Crystal record: MgZn5O6 (P31m)

This crystal was modelled from ZnO (P63mc) by replacing 16.7% of the Zn by Mg in an ordered pattern.

VASP relaxed the cell in PBE, with PBE PAW potentials (O, Mg, Zn), a 520 eV cutoff, Gaussian smearing of 0.02 eV. That geometry also served for the hybrid HSE06@PBE (GPAW).

Computing times, on virtual CPUs of a shared server
Method | k-points | One run
PBE (VASP) | 5×5×5 | not given
HSE06@PBE (GPAW) | 3×3×3 | 4.4 min on 4 CPUs
One run is the wall time to compute the 12-atom cell from scratch, at fixed geometry with those k-points, plus any analysis of its bands, orbitals and charges, which differs between methods.

The crystal is trigonal (P31m). Its primitive cell in extended XYZ format, in Å:
12
Lattice="5.2852 0 0 0 4.931 2.8469 0 -4.931 2.8469" pbc="T T T"
O 4.639 -3.287 1.898
O 4.65 0 1.898
O 4.65 3.287 1.898
O 2.017 -3.287 3.78
O 2.017 0.014 3.804
O 2.017 -1.658 0.957
Mg 2.646 -3.287 1.898
Zn 2.631 0 1.898
Zn 2.631 3.287 1.898
Zn 0.006 -3.287 3.795
Zn 0.006 0.001 3.796
Zn 0.006 -1.644 0.949

Property | PBE | HSE06@PBE
Band gap (eV) | 1.12 | 2.86
Formation energy (eV/atom) | −1.645 | n/a
Volume per atom (Å³) | 12.37 | n/a

In PBE the gap is direct in this ordered cell; the valence edge is mainly O p and Zn d; the conduction edge is mainly Zn s and O s.

The measured band gap is 3.49 eV at 300 K (Thapa et al., 2016; the middle of 3 reports; on samples of about this composition whose sites are disordered), while HSE06@PBE gives 2.86 eV. The measured lattice constant a is 3.25208 Å (Kim et al., 2006; the middle of 3 reports; on samples of about this composition whose sites are disordered), while PBE gives 3.287 Å for the parent's cell size. The measured lattice constant c is 5.18817 Å (Farmer et al., 2023; one of 2 reports; on samples of about this composition whose sites are disordered), while PBE gives 5.285 Å for the parent's cell size.

At 0 K, the machine-learned potential SevenNet-l3i5 finds no imaginary vibration in a supercell of 24 atoms. Its PBE energy of mixing from ZnO and MgO in the P63mc structure is −4 meV/atom.